Crystal record: NiAg (Cmmm)

NiAg was derived from CoAg (Cmmm; itself made from Pt by substitution) by replacing Co by Ni.

Method
VASP relaxed the cell in PBEsol, with PBE PAW potentials (Ni, Ag), a 450 eV cutoff, Gaussian smearing of 0.1 eV.

Computing times, on virtual CPUs of a shared server
Method | k-points | One run
PBEsol (VASP) | 15×15×8 | 92 s on 1 CPU
One run is the wall time to compute the 2-atom cell from scratch, at fixed geometry with those k-points, plus any analysis of its bands, orbitals and charges, which differs between methods.

A machine-learned potential finds that this structure, once disturbed, distorts and gains at least 49 meV per atom. The density of states is a broadened average over interpolated bands, and can be 20% or more from the value at the Fermi level itself. The orbitals' densities at the program's own Fermi level add up to more than the PBEsol density of states. Two such values in three are over 10% too low, and some by half. The Fermi velocity is from interpolated bands, which at times puts it 10 to 20% too low. Bulk NiAg was computed with parallel spins. At its relaxed geometry under PBEsol, the lower of two antiparallel starts ends within 15 meV per magnetic atom, so the true order is left open.

Properties
Property | PBEsol
Formation energy (eV/atom) | 0.323
Spin moment per atom (μB) | 0.11
Volume per atom (Å³) | 13.68
Density of states at E_F (states/eV per atom) | 1.01
Mean Fermi velocity (10⁵ m/s) | 3.1

It has no band gap in PBEsol, and the states at the Fermi level are mainly Ni d. The machine-learned potential SevenNet-l3i5 has no result, as it relaxes the parent to another structure. The force field EAM has no result, as it relaxes the crystal to another structure.

Stability
In PBEsol it is unstable against its elements.

Structure
Orthorhombic, Cmmm (No. 65), with a = 2.806 Å, b = 4.453 Å, c = 4.378 Å
Ni 2a (0, 0, 0)
Ag 2c (0, 1/2, 1/2)